Relaxed structures: SrTi2B2O7

A uniaxial stress strained SrTi2B2O7 along [11-20]. Positive strain is tensile. The atoms and the rest of the lattice relaxed, so that the only stress is the imposed one.

SrTi2B2O7 (R32), spin-polarized, relaxed in PBEsol (VASP):
{"group": "R32", "cell": {"a": 5.101, "c": 24.96}, "sites": [["B", "6c", 0, 0, 0.2691], ["O", "3b", 0, 0, 0.5], ["O", "18f", 0.0291, 0.284, 0.2703], ["Sr", "3a", 0, 0, 0], ["Ti", "6c", 0, 0, 0.4274]]}

SrTi2B2O7 (R32), -1.5% uniaxial strain along [11-20], spin-polarized, relaxed in PBEsol (VASP):
{"group": "C2", "cell": {"a": 8.895, "b": 5.024, "c": 8.826, "beta": 108.69}, "sites": [["B", "4c", 0.2297, 0.4988, 0.1927], ["O", "2b", 0, 0.5061, 0.5], ["O", "4c", 0.0872, 0.6132, 0.1878], ["O", "4c", 0.1433, 0.1553, 0.8089], ["O", "4c", 0.2425, 0.2253, 0.1888], ["Sr", "2a", 0, 0.0038, 0], ["Ti", "4c", 0.0724, 0.5024, 0.7168]]}

SrTi2B2O7 (R32), +1.5% uniaxial strain along [11-20], spin-polarized, relaxed in PBEsol (VASP):
{"group": "C2", "cell": {"a": 8.774, "b": 5.177, "c": 8.821, "beta": 110.27}, "sites": [["B", "4c", 0.233, 0.5008, 0.1927], ["O", "2b", 0, 0.4961, 0.5], ["O", "4c", 0.0891, 0.6122, 0.1902], ["O", "4c", 0.1409, 0.1572, 0.8115], ["O", "4c", 0.2467, 0.2352, 0.1886], ["Sr", "2a", 0, 0.9965, 0], ["Ti", "4c", 0.0721, 0.4982, 0.7188]]}

SrTi2B2O7 (R32), +3% uniaxial strain along [11-20], spin-polarized, relaxed in PBEsol (VASP):
{"group": "C2", "cell": {"a": 8.718, "b": 5.254, "c": 8.804, "beta": 110.94}, "sites": [["B", "4c", 0.2366, 0.5012, 0.1929], ["O", "2b", 0, 0.4953, 0.5], ["O", "4c", 0.0918, 0.6107, 0.1911], ["O", "4c", 0.1368, 0.1574, 0.81], ["O", "4c", 0.2496, 0.7393, 0.8133], ["Sr", "2a", 0, 0.9931, 0], ["Ti", "4c", 0.0706, 0.4972, 0.72]]}

SrTi2B2O7 (R32), +3% uniaxial strain along [11-20], other dimensions held, spin-polarized, relaxed in PBEsol (VASP):
{"group": "C2", "cell": {"a": 8.835, "b": 5.254, "c": 8.826, "beta": 109.49}, "sites": [["B", "4c", 0.2327, 0.5006, 0.1926], ["O", "2b", 0, 0.4972, 0.5], ["O", "4c", 0.0879, 0.6062, 0.1889], ["O", "4c", 0.1432, 0.1599, 0.8101], ["O", "4c", 0.2495, 0.2384, 0.188], ["Sr", "2a", 0, 0.9961, 0], ["Ti", "4c", 0.0738, 0.4982, 0.7187]]}
